Relaxed structures: In3GaTeSe3

Hydrostatic pressure was applied to In3GaTeSe3. The atoms and the lattice relaxed at each pressure.

In3GaTeSe3 (P3m1), at 0.5 GPa, relaxed in PBE+D3(BJ) (VASP):
{"group": "P3m1", "cell": {"a": 4.018, "c": 16.624}, "sites": [["Ga", "1a", 0, 0, 0.1593], ["In", "1a", 0, 0, 0.3164], ["In", "1c", "2/3", "1/3", 0.6712], ["In", "1c", "2/3", "1/3", 0.8388], ["Se", "1a", 0, 0, 0.5931], ["Se", "1a", 0, 0, 0.9163], ["Se", "1c", "2/3", "1/3", 0.0949], ["Te", "1c", "2/3", "1/3", 0.41]]}

In3GaTeSe3 (P3m1), at 1 GPa, relaxed in PBE+D3(BJ) (VASP):
{"group": "P3m1", "cell": {"a": 4.0, "c": 16.502}, "sites": [["Ga", "1a", 0, 0, 0.1588], ["In", "1a", 0, 0, 0.3166], ["In", "1c", "2/3", "1/3", 0.6709], ["In", "1c", "2/3", "1/3", 0.8392], ["Se", "1a", 0, 0, 0.5919], ["Se", "1a", 0, 0, 0.9177], ["Se", "1c", "2/3", "1/3", 0.0937], ["Te", "1c", "2/3", "1/3", 0.4112]]}

In3GaTeSe3 (P3m1), at 2 GPa, relaxed in PBE+D3(BJ) (VASP):
{"group": "P3m1", "cell": {"a": 3.968, "c": 16.315}, "sites": [["Ga", "1a", 0, 0, 0.158], ["In", "1a", 0, 0, 0.3167], ["In", "1c", "2/3", "1/3", 0.6706], ["In", "1c", "2/3", "1/3", 0.8398], ["Se", "1a", 0, 0, 0.5901], ["Se", "1a", 0, 0, 0.9198], ["Se", "1c", "2/3", "1/3", 0.0918], ["Te", "1c", "2/3", "1/3", 0.4131]]}
